Sb8SeS5Te6 (Pm)

Sb8SeS5Te6 was derived from Bi4Se3Te3 (R3m) by replacing 83.3% of the Se by S in an ordered pattern, then replacing Bi by Sb.

How was it computed?
We optimised the atoms and lattice with plane-wave r2SCAN+D3(BJ) in VASP, keeping the symmetry. We then ran the hybrid HSE06+D3(BJ) (VASP) on the result.

Computing times, on virtual CPUs of a shared Intel Xeon server
Method | k-points | One run
r2SCAN+D3(BJ) (VASP) | 8×5×2 | not given
r2SCAN+D3(BJ) (GPAW) | 8×5×2 | 50 min on 8 CPUs
r2SCAN+D4 (VASP) | 8×5×2 | not given
TASK (GPAW) | 8×5×2 | 23 min on 8 CPUs
LC-ωPBE (VASP) | 5×3×1 | not given
HSE06+D3(BJ) (VASP) | 5×3×1 | not given
One run is the wall time to compute the 20-atom cell from scratch, at fixed geometry with those k-points, plus any analysis of its bands, orbitals and charges, which differs between methods.

Spin-orbit coupling is left out of the properties listed below, though the crystal holds Sb and Te. The formation energy's elemental references include the S8 molecule.

Where are the atoms?
The crystal is monoclinic (Pm). Its primitive cell in POSCAR format:
Sb8SeS5Te6
1.0
4.0949 0 0
0 -7.177 -0.0144
0 -2.4309 -19.575
S Se Te Sb
5 1 6 8
Direct
0.5 0.1896 0.9104
0 0.6933 0.9112
0 0.6084 0.2439
0.5 0.6797 0.3966
0 0.2314 0.3978
0.5 0.0732 0.2324
0.5 0.3066 0.5752
0 0.8127 0.5755
0.5 0.793 0.0868
0 0.2977 0.0869
0.5 0.5872 0.736
0 0.0875 0.7366
0 0.993 0.9977
0.5 0.4955 0.9971
0.5 0.4201 0.3149
0 0.8978 0.3061
0 0.5021 0.4813
0.5 0.0114 0.489
0 0.3874 0.8261
0.5 0.8894 0.8269

What does the calculation predict?
Method | Band gap (eV) | Formation energy (eV/atom) | Volume per atom (Å³)
r2SCAN+D3(BJ) | 0.25 | −0.229 | 28.76
HSE06+D3(BJ) | 0.41 | n/a | n/a

The r2SCAN+D3(BJ) gap is so narrow that the bands may be crossed or inverted. LC-ωPBE typically makes a semiconductor's gap 4.5 eV too wide. The hybrid LC-ωPBE in the program VASP disagrees on the band gap, giving 3.83 eV.

What is known of its stability?
At 0 K, the machine-learned potential PET-OMat-S+D3(BJ) finds it unstable, with imaginary vibration in a supercell of 40 atoms (down to 51i cm⁻¹).